Trigonal Cs4HfGeCl12 from first principles

Cs4HfGeCl12 was modelled from Cs4HfSnCl12 (R-3m; itself made from Cs2SnI6 by substitution) by replacing Sn by Ge.

Structure relaxed by PBEsol in the program Quantum ESPRESSO. Also run on that structure: rSCAN (GPAW). Relaxed separately: the machine-learned potential PET-OMat-S.

Computing times, on virtual CPUs of a shared server
Method | k-points | One run
PBEsol (Quantum ESPRESSO) | 4×4×4 | 5.2 min on 16 CPUs
rSCAN (GPAW) | 4×4×4 | not given
PET-OMat-S | n/a | under 1 s on 1 CPU
One run is the wall time to compute the 18-atom cell from scratch, at fixed geometry with those k-points, plus any analysis of its bands, orbitals and charges, which differs between methods.

The crystal is trigonal, R-3m (No. 166, hexagonal axes), with a = 7.270 Å, c = 35.537 Å. Its sites are Cl 18h (0.3172, 0.1586, 0.0398), 18h (0.0335, 0.5168, 0.1291); Ge 3b (0, 0, 1/2); Cs 6c (0, 0, 0.3758), 6c (0, 0, 0.1259); Hf 3a (0, 0, 0). Hf has 6 Cl at 2.45 Å; Ge has 6 Cl at 2.31 Å.

Band gap (eV): PBEsol gives 2.56, rSCAN gives 2.95
Formation energy (eV/atom): PBEsol gives −1.814, PET-OMat-S gives −1.922
Volume per atom (Å³): PBEsol gives 30.12, PET-OMat-S gives 33.74
Bulk modulus (GPa): PET-OMat-S gives 9
Highest TO phonon at Γ (cm⁻¹): PET-OMat-S gives 315

In PBEsol the gap is direct; the valence edge is mainly Cl p; the conduction edge is mainly Cl p and Ge s.

At 0 K, local-orbital PBE in the program CP2K finds no imaginary vibration at the zone centre.